Relaxed structures: Y2ScAlN4

Films of Y2ScAlN4 with (010) faces were cut to different thicknesses. Each has the bulk's composition, and bare surfaces. Indices refer to the conventional cell of the ordered crystal (C2/m). On the hexagonal axes of the simpler crystal in which Sc and Al aren't told apart, (010) is of the type {11-20}. The in-plane lattice was held at the bulk's, and all atoms relaxed.

The (010) surface of Y2ScAlN4 (C2/m), 4.9 Å film, relaxed in PBEsol (VASP):
24
Lattice="5.6617 -0.0005 0 -1.7292 10.5384 0 0 0 16.2363" pbc="T T F"
Y 3.456 2.526 6.422
Y 0.476 8.012 6.422
N 0.43 4.299 6.55
N 3.502 6.239 6.55
Sc 0 0 6.695
N 1.819 1.117 6.66
N 2.113 9.421 6.66
Al 1.966 5.269 6.828
Al 2.831 0 8.118
N 4.606 1.309 8.118
Y 0.805 2.732 8.118
N 2.942 3.851 8.118
Sc -0.865 5.269 8.118
N 0.99 6.687 8.118
Y 3.127 7.806 8.118
N -0.673 9.229 8.118
Al 1.966 5.269 9.408
Sc 0 0 9.541
N 1.819 1.117 9.577
N 2.113 9.421 9.577
N 0.43 4.299 9.686
N 3.502 6.239 9.686
Y 3.456 2.526 9.815
Y 0.476 8.012 9.815

The (010) surface of Y2ScAlN4 (C2/m), 6.5 Å film, relaxed in PBEsol (VASP) (doubtful: the cells may differ in a second way, such as a distortion that only some of them made, so their differences needn't come from the stated change):
32
Lattice="5.6617 -0.0005 0 -1.7292 10.5384 0 0 0 17.8544" pbc="T T F"
Y 3.703 2.731 6.348
Y 0.229 7.806 6.348
N 1.859 1.273 6.46
N 2.073 9.265 6.46
Sc 0 0 6.584
N 0.366 4.268 6.674
N 3.566 6.27 6.674
Al 1.966 5.269 7.133
Al 2.831 0 7.384
N 4.63 1.274 7.813
N -0.697 9.264 7.813
Y 0.986 2.626 8.047
N 2.986 3.874 8.001
Sc -0.865 5.269 7.965
N 0.946 6.664 8.001
Y 2.947 7.912 8.047
Y 3.811 2.643 9.807
Y 0.121 7.895 9.807
Sc 0 0 9.889
N 1.811 1.395 9.854
N 2.122 9.143 9.854
N 0.167 3.994 10.042
N 3.765 6.544 10.042
Al 1.966 5.269 10.47
Al 2.831 0 10.721
N 4.431 1.001 11.18
N -0.498 9.537 11.18
Sc -0.865 5.269 11.27
N 2.938 3.996 11.394
N 0.995 6.542 11.394
Y 1.094 2.537 11.507
Y 2.839 8.001 11.507

The (010) surface of Y2ScAlN4 (C2/m), 8.1 Å film, relaxed in PBEsol (VASP):
40
Lattice="5.6617 -0.0005 0 -1.7292 10.5384 0 0 0 19.4726" pbc="T T F"
Y 3.527 2.573 6.413
Y 0.405 7.965 6.413
N 0.426 4.27 6.564
N 3.506 6.267 6.564
Sc 0 0 6.687
N 1.887 1.151 6.667
N 2.046 9.387 6.667
Al 1.966 5.269 6.959
N 4.68 1.29 7.995
Y 0.902 2.683 8.049
Sc -0.865 5.269 7.958
Y 3.03 7.855 8.049
N -0.748 9.248 7.995
Al 2.831 0 8.069
N 2.903 3.959 8.103
N 1.029 6.579 8.103
Sc 0 0 9.736
N 1.93 1.121 9.736
Y 3.742 2.626 9.736
N 0.134 4.099 9.736
Al 1.966 5.269 9.736
N 3.798 6.439 9.736
Y 0.19 7.912 9.736
N 2.003 9.417 9.736
Al 2.831 0 11.404
Y 0.902 2.683 11.424
N 2.903 3.959 11.37
N 1.029 6.579 11.37
Y 3.03 7.855 11.424
N 4.68 1.29 11.477
Sc -0.865 5.269 11.514
N -0.748 9.248 11.477
Al 1.966 5.269 12.514
Sc 0 0 12.786
N 1.887 1.151 12.806
N 2.046 9.387 12.806
N 0.426 4.27 12.909
N 3.506 6.267 12.909
Y 3.527 2.573 13.06
Y 0.405 7.965 13.06
